Relaxed structures: TaIrSi

In TaIrSi, one Si atom in 12 (next to 5 Ir and 4 Ta) was replaced by Zn, Ga or Bi. All runs used one cell of 36 atoms, in which the atoms and the lattice relaxed.

TaIrSi (P21/m), relaxed in r2SCAN:
{"group": "P2_1/m", "cell": {"a": 6.389, "b": 3.793, "c": 10.939, "beta": 90.59}, "sites": [["Ir", "2e", 0.0176, 0.25, 0.593], ["Ir", "2e", 0.1459, 0.25, 0.9578], ["Ir", "2e", 0.3649, 0.75, 0.2924], ["Si", "2e", 0.2373, 0.25, 0.4157], ["Si", "2e", 0.2374, 0.75, 0.0847], ["Si", "2e", 0.2731, 0.25, 0.7506], ["Ta", "2e", 0.0182, 0.25, 0.2094], ["Ta", "2e", 0.3503, 0.75, 0.5764], ["Ta", "2e", 0.4706, 0.75, 0.8845]]}

TaIrSi (P21/m), relaxed in PBEsol:
{"group": "P2_1/m", "cell": {"a": 6.367, "b": 3.787, "c": 10.899, "beta": 90.61}, "sites": [["Ir", "2e", 0.0169, 0.25, 0.5925], ["Ir", "2e", 0.1464, 0.25, 0.9586], ["Ir", "2e", 0.365, 0.75, 0.2931], ["Si", "2e", 0.2381, 0.75, 0.085], ["Si", "2e", 0.2389, 0.25, 0.4156], ["Si", "2e", 0.2723, 0.25, 0.7509], ["Ta", "2e", 0.019, 0.25, 0.2097], ["Ta", "2e", 0.3486, 0.75, 0.577], ["Ta", "2e", 0.4701, 0.75, 0.884]]}

Zn substituting for Si (next to 5 Ir and 4 Ta) in TaIrSi (P21/m), 1 in 12, relaxed in r2SCAN:
36
Lattice="-6.3938 3.7982 0.0071 6.3938 3.7982 -0.0071 0.1229 -3.7982 -10.9514" pbc="T T T"
Ir -0.816 -2.845 -10.487
Ir -0.816 0.946 -10.487
Si -4.766 0.945 -10.034
Si 1.627 0.954 -10.041
Ta -2.896 -0.95 -9.697
Ta 3.477 -0.95 -9.665
Ta 0.212 2.849 -8.669
Ta 0.243 -0.95 -8.61
Si -1.659 0.935 -8.23
Si 4.735 0.964 -8.237
Ir -3.978 0.897 -7.775
Ir 2.416 1.002 -7.782
Ir -0.045 0.95 -6.508
Ir -0.045 4.747 -6.508
Zn 1.697 -0.95 -6.376
Si 1.582 2.849 -6.387
Ta -2.098 2.849 -6.335
Ta 4.236 2.849 -6.309
Ta -4.122 0.948 -4.629
Si -1.474 0.952 -4.553
Ta 2.272 0.951 -4.636
Si -1.474 4.745 -4.553
Ir 0.116 -0.95 -4.425
Ir 0.159 2.849 -4.449
Ir -2.291 2.849 -3.203
Ir 4.088 2.849 -3.192
Si -4.622 2.849 -2.736
Si 1.767 2.849 -2.721
Ta -0.1 0.945 -2.289
Ta -0.1 4.752 -2.289
Ta -3.372 4.74 -1.271
Ta 3.022 4.756 -1.278
Si -1.506 2.849 -0.929
Si 4.874 2.849 -0.912
Ir 0.937 2.849 -0.456
Ir 0.931 6.647 -0.469

Zn substituting for Si (next to 5 Ir and 4 Ta) in TaIrSi (P21/m), 1 in 12, relaxed in PBEsol:
36
Lattice="-6.3703 3.7894 0.0104 6.3703 3.7894 -0.0104 0.128 -3.7894 -10.9145" pbc="T T T"
Ir -0.809 -2.838 -10.458
Ir -0.809 0.944 -10.458
Si -4.739 0.943 -9.994
Si 1.631 0.952 -10.004
Ta -2.876 -0.947 -9.659
Ta 3.475 -0.947 -9.634
Ta 0.254 -0.947 -8.579
Ta 0.222 2.842 -8.635
Si -1.644 0.934 -8.204
Si 4.727 0.961 -8.214
Ir -3.959 0.898 -7.739
Ir 2.411 0.997 -7.75
Ir -0.033 0.942 -6.479
Ir -0.033 4.742 -6.479
Zn 1.709 -0.947 -6.353
Si 1.591 2.842 -6.366
Ta -2.076 2.842 -6.322
Ta 4.233 2.842 -6.299
Ta -4.119 0.949 -4.604
Ta 2.251 0.946 -4.614
Si -1.481 0.951 -4.535
Si -1.481 4.733 -4.535
Ir 0.113 -0.947 -4.419
Ir 0.154 2.842 -4.441
Ir -2.282 2.842 -3.194
Ir 4.073 2.842 -3.193
Si -4.608 2.842 -2.72
Si 1.758 2.842 -2.711
Ta -0.104 0.943 -2.285
Ta -0.104 4.741 -2.285
Ta -3.363 4.729 -1.267
Ta 3.007 4.744 -1.277
Si -1.503 2.842 -0.927
Si 4.853 2.842 -0.917
Ir 0.929 6.631 -0.461
Ir 0.936 2.842 -0.448

Ga substituting for Si (next to 5 Ir and 4 Ta) in TaIrSi (P21/m), 1 in 12, relaxed in r2SCAN:
36
Lattice="-6.3964 3.8 0.0043 6.3964 3.8 -0.0043 0.1181 -3.8 -10.9554" pbc="T T T"
Ir -0.821 -2.848 -10.493
Ir -0.821 0.948 -10.493
Si -4.77 0.948 -10.037
Si 1.626 0.952 -10.042
Ta 3.481 -0.95 -9.679
Ta -2.903 -0.95 -9.698
Ta 0.209 -0.95 -8.652
Ta 0.211 2.85 -8.67
Si -1.659 0.944 -8.229
Si 4.737 0.957 -8.234
Ir -3.975 0.903 -7.78
Ir 2.422 0.997 -7.785
Ir -0.05 0.961 -6.503
Ir -0.05 4.739 -6.503
Ga 1.661 -0.95 -6.392
Si 1.582 2.85 -6.393
Ta -2.105 2.85 -6.326
Ta 4.228 2.85 -6.311
Ta -4.113 0.932 -4.622
Si -1.472 0.948 -4.553
Ta 2.283 0.968 -4.626
Si -1.472 4.752 -4.553
Ir 0.157 2.85 -4.45
Ir 0.12 -0.95 -4.429
Ir -2.295 2.85 -3.205
Ir 4.084 2.85 -3.185
Si -4.623 2.85 -2.739
Si 1.765 2.85 -2.718
Ta -0.098 0.945 -2.29
Ta -0.098 4.755 -2.29
Ta -3.373 4.742 -1.27
Ta 3.023 4.758 -1.274
Si -1.508 2.85 -0.93
Si 4.878 2.85 -0.916
Ir 0.934 2.85 -0.458
Ir 0.934 6.65 -0.468

Ga substituting for Si (next to 5 Ir and 4 Ta) in TaIrSi (P21/m), 1 in 12, relaxed in PBEsol:
36
Lattice="-6.3724 3.7944 0.007 6.3724 3.7944 -0.007 0.1223 -3.7944 -10.9157" pbc="T T T"
Ir -0.816 -2.844 -10.463
Ir -0.816 0.946 -10.463
Si -4.744 0.946 -9.996
Si 1.628 0.951 -10.003
Ta -2.885 -0.949 -9.657
Ta 3.477 -0.949 -9.641
Ta 0.218 -0.949 -8.617
Ta 0.219 2.846 -8.635
Si -1.644 0.942 -8.202
Si 4.728 0.956 -8.209
Ir 2.416 0.994 -7.75
Ir -3.956 0.903 -7.743
Ir -0.039 0.956 -6.472
Ir -0.039 4.736 -6.472
Ga 1.673 -0.949 -6.367
Si 1.589 2.846 -6.372
Ta -2.081 2.846 -6.312
Ta 4.226 2.846 -6.299
Ta -4.111 0.932 -4.595
Ta 2.262 0.965 -4.602
Si -1.479 0.947 -4.534
Si -1.479 4.745 -4.534
Ir 0.117 -0.949 -4.421
Ir 0.153 2.846 -4.44
Ir -2.287 2.846 -3.199
Ir 4.07 2.846 -3.184
Si -4.61 2.846 -2.723
Si 1.755 2.846 -2.705
Ta -0.103 0.944 -2.285
Ta -0.103 4.748 -2.285
Ta -3.364 4.735 -1.268
Ta 3.008 4.751 -1.275
Si -1.505 2.846 -0.93
Si 4.856 2.846 -0.919
Ir 0.932 6.64 -0.458
Ir 0.934 2.846 -0.448

Bi substituting for Si (next to 5 Ir and 4 Ta) in TaIrSi (P21/m), 1 in 12, relaxed in r2SCAN:
36
Lattice="-6.42 3.842 0.0151 6.42 3.842 -0.0151 0.1368 -3.842 -11.04" pbc="T T T"
Ir -0.809 -2.879 -10.588
Ir -0.809 0.958 -10.588
Si -4.779 0.96 -10.152
Si 1.641 0.961 -10.167
Ta -2.886 -0.961 -9.813
Ta 3.517 -0.96 -9.777
Ta 0.189 -0.961 -8.775
Ta 0.238 2.882 -8.764
Si -1.639 0.939 -8.314
Si 4.781 0.982 -8.329
Ir 2.461 1.11 -7.959
Ir -3.959 0.811 -7.944
Ir -0.067 1.012 -6.536
Ir -0.067 4.751 -6.536
Bi 1.791 -0.961 -6.426
Ta -1.922 2.882 -6.415
Si 1.587 2.882 -6.447
Ta 4.23 2.882 -6.346
Si -1.506 0.949 -4.562
Si -1.506 4.814 -4.562
Ta 2.295 1.128 -4.536
Ir 0.152 2.882 -4.461
Ta 2.295 4.636 -4.536
Ir 0.086 -0.961 -4.421
Ir -2.317 2.881 -3.235
Ir 4.102 2.882 -3.14
Si -4.642 2.882 -2.757
Si 1.752 2.882 -2.658
Ta -0.116 0.945 -2.31
Ta -0.116 4.818 -2.31
Ta -3.384 4.783 -1.277
Ta 3.036 4.822 -1.292
Si -1.51 2.882 -0.961
Si 4.9 2.882 -0.908
Ir 0.918 2.882 -0.451
Ir 0.944 6.724 -0.481

Bi substituting for Si (next to 5 Ir and 4 Ta) in TaIrSi (P21/m), 1 in 12, relaxed in PBEsol:
36
Lattice="-6.3982 3.8328 0.0191 6.3982 3.8328 -0.0191 0.1434 -3.8328 -10.9961" pbc="T T T"
Ir -0.802 -2.871 -10.555
Ir -0.802 0.955 -10.555
Si -4.751 0.957 -10.107
Si 1.648 0.959 -10.126
Ta -2.864 -0.958 -9.77
Ta 3.515 -0.958 -9.728
Ta 0.204 -0.958 -8.734
Ta 0.248 2.875 -8.724
Si -1.62 0.934 -8.281
Si 4.778 0.982 -8.3
Ir -3.938 0.806 -7.9
Ir 2.46 1.11 -7.92
Ir -0.051 1.007 -6.504
Ir -0.051 4.742 -6.504
Bi 1.8 -0.958 -6.396
Ta -1.906 2.875 -6.398
Si 1.593 2.875 -6.419
Ta 4.231 2.875 -6.334
Si -1.507 0.947 -4.544
Ta 2.278 1.123 -4.517
Ta 2.278 4.626 -4.517
Si -1.507 4.802 -4.544
Ir 0.082 -0.958 -4.41
Ir 0.144 2.875 -4.445
Ir -2.312 2.875 -3.232
Ir 4.09 2.875 -3.137
Si -4.632 2.875 -2.742
Si 1.742 2.875 -2.647
Ta -0.121 0.943 -2.304
Ta -0.121 4.806 -2.304
Ta -3.376 4.769 -1.278
Ta 3.022 4.813 -1.297
Si -1.507 2.875 -0.961
Si 4.876 2.875 -0.906
Ir 0.942 6.707 -0.47
Ir 0.919 2.875 -0.439
